Relaxed structures: NbWS2Se2

A uniaxial stress strained a sheet of NbWS2Se2 along a shortest lattice vector. Positive strain is tensile. The atoms and the rest of the lattice relaxed, so that the only stress is the imposed one.

A sheet of NbWS2Se2, -1% uniaxial strain along a shortest lattice vector, relaxed in PBEsol (VASP):
6
Lattice="0 -5.7311 0 3.2617 0 0 0 0 16.271" pbc="T T F"
S 0 -3.789 6.546
S 1.631 -0.988 6.507
W 1.631 -2.835 8.038
Nb 0 -0.027 8.026
Se 0 -3.803 9.722
Se 1.631 -0.976 9.764

A sheet of NbWS2Se2, -0.5% uniaxial strain along a shortest lattice vector, relaxed in PBEsol (VASP):
6
Lattice="0 -5.7244 0 3.2782 0 0 0 0 16.271" pbc="T T F"
S 0 -3.784 6.548
S 1.639 -0.986 6.509
W 1.639 -2.833 8.038
Nb 0 -0.029 8.026
Se 0 -3.797 9.72
Se 1.639 -0.974 9.762

A sheet of NbWS2Se2, +0.5% uniaxial strain along a shortest lattice vector, relaxed in PBEsol (VASP):
6
Lattice="0 -5.7105 0 3.3111 0 0 0 0 16.271" pbc="T T F"
S 1.656 -0.981 6.514
S 0 -3.772 6.553
W 1.656 -2.829 8.038
Nb 0 -0.033 8.025
Se 0 -3.786 9.715
Se 1.656 -0.971 9.758

A sheet of NbWS2Se2, +1% uniaxial strain along a shortest lattice vector, relaxed in PBEsol (VASP):
6
Lattice="0 -5.7034 0 3.3276 0 0 0 0 16.271" pbc="T T F"
S 1.664 -0.979 6.517
S 0 -3.766 6.556
W 1.664 -2.827 8.038
Nb 0 -0.035 8.025
Se 0 -3.781 9.713
Se 1.664 -0.969 9.755

A sheet of NbWS2Se2, +1% uniaxial strain along a shortest lattice vector, other dimensions held, relaxed in PBEsol (VASP):
6
Lattice="0 -5.717 0 3.3276 0 0 0 0 16.271" pbc="T T F"
S 1.664 -0.982 6.519
S 0 -3.775 6.557
W 1.664 -2.833 8.038
Nb 0 -0.035 8.025
Se 0 -3.79 9.711
Se 1.664 -0.972 9.754
